Crystal record: Tm2Y2Fe13B4 (Cmmm)

The starting structure is that of Y4Ni13C4 (Cmmm), with the Y on one of its sites replaced by Tm, Ni replaced by Fe, and C replaced by B.

Method
VASP relaxed the atoms and the lattice in PBE, with PBE PAW potentials (B, Fe_pv, Y_sv, Tm_3), a 520 eV cutoff, Gaussian smearing of 0.1 eV and 3×3×7 k-points along the computed cell's own vectors. The spins are collinear and spin–orbit coupling is left out, so no moment has an orbital part. An atom's moment is the part within a sphere round it, so the atoms' moments needn't add up to the cell's. In a test, such moments on V to Ni lay typically 0.2 to 0.4 μB from measured ordered moments. In a test, a search of spin orders like the one below ended with antiparallel spins for three in four known antiferromagnets, and with parallel ones for seven in eight ferromagnets.

Computing times, on virtual CPUs of a shared server
Method | k-points | Work | Runs | Total CPU time
PBE (VASP) | 3×3×7 | 1 cell of 21 atoms, relaxed | 5 | 12 h
A total includes any relaxation, mostly from another method's geometry, and further runs for band edges, spin states, other properties or references, whose cells and meshes can differ.

The 4f electrons of Tm are frozen in the core, as in Tm³⁺, so no computed moment includes theirs. By Hund's rules the free ion has 7 μB, from spin and orbit together, and a crystal's field can lower that. The PBE formation energy is against the pure elements, each relaxed by the same method, and has no fitted corrections. In a test on known compounds, such values lay typically 0.05 eV per atom from measured enthalpies, and over 0.18 in one case of ten. It doesn't show whether the crystal is stable against other compounds.

Structure
The crystal is orthorhombic (Cmmm). Its 21-atom cell in JSON:
{"lattice_angstrom": [[6.0963, -6.1083, 0.0], [6.0963, 6.1083, 0.0], [0.0, 0.0, 3.9528]], "species": ["B", "B", "B", "B", "Fe", "Fe", "Fe", "Fe", "Fe", "Fe", "Fe", "Fe", "Fe", "Fe", "Fe", "Fe", "Fe", "Y", "Y", "Tm", "Tm"], "fractional": [[0.4345, 0.5655, 0.0], [0.5655, 0.4345, 0.0], [0.5, 0.0, 0.0], [0.0, 0.5, 0.0], [0.5, 0.0, 0.5], [0.0, 0.5, 0.5], [0.0, 0.0, 0.0], [0.4125, 0.7938, 0.0], [0.5875, 0.2062, 0.0], [0.2062, 0.5875, 0.0], [0.7938, 0.4125, 0.0], [0.7171, 0.923, 0.0], [0.2829, 0.077, 0.0], [0.077, 0.2829, 0.0], [0.923, 0.7171, 0.0], [0.8785, 0.8785, 0.5], [0.1215, 0.1215, 0.5], [0.6422, 0.6422, 0.5], [0.3578, 0.3578, 0.5], [0.8052, 0.1948, 0.5], [0.1948, 0.8052, 0.5]]}

Spin moments in μB, without the 4f electrons of Tm, in the same order of atoms:
PBE: −0.04 −0.04 −0.17 −0.17 2.26 2.26 2.38 1.73 1.73 1.73 1.73 2.21 2.21 2.21 2.21 2.26 2.26 −0.22 −0.22 −0.40 −0.40

Results
Property | Method and value
Net spin moment of the 21-atom cell, without the 4f electrons of Tm | PBE gives 25.04 μB
Formation energy | PBE gives −0.029 eV/atom
Volume | PBE gives 14.02 Å³ per atom

In PBE the state given has antiparallel spins that don't cancel, and no gap or one of under 0.1 eV. Its spins started with sizes of 3 μB on Fe. The crystal was first relaxed from a start with parallel spins, and two other patterns of signs were then tried at that geometry. The first state is the one given. The nearest other had antiparallel spins that don't cancel, with a net moment of 5.98 μB for this cell, and lay 92 meV per atom of Fe above it. An order that wasn't tried may lie lower. The relaxation kept the symmetry of the atoms and their starting spins. Any distortions of under 0.02 Å were then averaged out.